Relaxed structures: YUO4

In YUO4, one U atom in 4 was replaced by W or Pa. All runs used one cell of 24 atoms, in which the atoms and the lattice relaxed.

W substituting for U in YUO4 (I41/amd), 1 in 4, spin-polarized, relaxed in PBEsol:
{"group": "C222", "cell": {"a": 7.424, "b": 10.412, "c": 7.433}, "sites": [["O", "8l", 0.0057, 0.3737, 0.2473], ["O", "8l", 0.0067, 0.1204, 0.2671], ["O", "8l", 0.2348, 0.1206, 0.4968], ["O", "8l", 0.2458, 0.3743, 0.0079], ["U", "2b", 0, 0.5, 0], ["U", "4k", 0.25, 0.25, 0.2564], ["W", "2d", 0, 0, 0.5], ["Y", "2a", 0, 0, 0], ["Y", "2c", 0, 0.5, 0.5], ["Y", "4k", 0.25, 0.25, 0.7475]]}

W substituting for U in YUO4 (I41/amd), 1 in 4, spin-polarized, relaxed in HSE06 (doubtful: the cell's symmetry or starting geometry may have kept it from a lower structure):
{"group": "C222", "cell": {"a": 7.397, "b": 10.493, "c": 7.491}, "sites": [["O", "8l", 0.0066, 0.1184, 0.2681], ["O", "8l", 0.01, 0.3728, 0.2501], ["O", "8l", 0.2314, 0.1202, 0.4982], ["O", "8l", 0.2429, 0.3751, 0.0047], ["U", "2b", 0, 0.5, 0], ["U", "4k", 0.25, 0.25, 0.2573], ["W", "2d", 0, 0, 0.5], ["Y", "2a", 0, 0, 0], ["Y", "2c", 0, 0.5, 0.5], ["Y", "4k", 0.25, 0.25, 0.7466]]}

Pa substituting for U in YUO4 (I41/amd), 1 in 4, spin-polarized, relaxed in PBEsol:
{"group": "C222", "cell": {"a": 7.495, "b": 10.588, "c": 7.514}, "sites": [["O", "8l", 0.0064, 0.3751, 0.244], ["O", "8l", 0.0068, 0.1259, 0.2535], ["O", "8l", 0.2442, 0.3749, 0.0052], ["O", "8l", 0.2451, 0.1256, 0.4944], ["Pa", "2d", 0, 0, 0.5], ["U", "2b", 0, 0.5, 0], ["U", "4k", 0.25, 0.25, 0.2474], ["Y", "2a", 0, 0, 0], ["Y", "2c", 0, 0.5, 0.5], ["Y", "4k", 0.25, 0.25, 0.7496]]}

Pa substituting for U in YUO4 (I41/amd), 1 in 4, spin-polarized, relaxed in r2SCAN:
{"group": "C222", "cell": {"a": 7.345, "b": 10.682, "c": 7.878}, "sites": [["O", "8l", 0.0198, 0.1245, 0.2442], ["O", "8l", 0.0214, 0.3744, 0.2578], ["O", "8l", 0.2312, 0.3758, 0.9902], ["O", "8l", 0.2347, 0.1256, 0.5099], ["Pa", "2d", 0, 0, 0.5], ["U", "2b", 0, 0.5, 0], ["U", "4k", 0.25, 0.25, 0.2515], ["Y", "2a", 0, 0, 0], ["Y", "2c", 0, 0.5, 0.5], ["Y", "4k", 0.25, 0.25, 0.7491]]}

Pa substituting for U in YUO4 (I41/amd), 1 in 4, spin-polarized, relaxed in HSE06 (doubtful: the cells may differ in a second way, such as a distortion that only some of them made, so their differences needn't come from the stated change):
{"group": "C222", "cell": {"a": 7.857, "b": 10.639, "c": 7.315}, "sites": [["O", "8l", 0.0095, 0.126, 0.7339], ["O", "8l", 0.0098, 0.3763, 0.7697], ["O", "8l", 0.2426, 0.1252, 0.0215], ["O", "8l", 0.2442, 0.3751, 0.4787], ["Pa", "2d", 0, 0, 0.5], ["U", "2b", 0, 0.5, 0], ["U", "4k", 0.25, 0.25, 0.2485], ["Y", "2a", 0, 0, 0], ["Y", "2c", 0, 0.5, 0.5], ["Y", "4k", 0.25, 0.25, 0.7514]]}
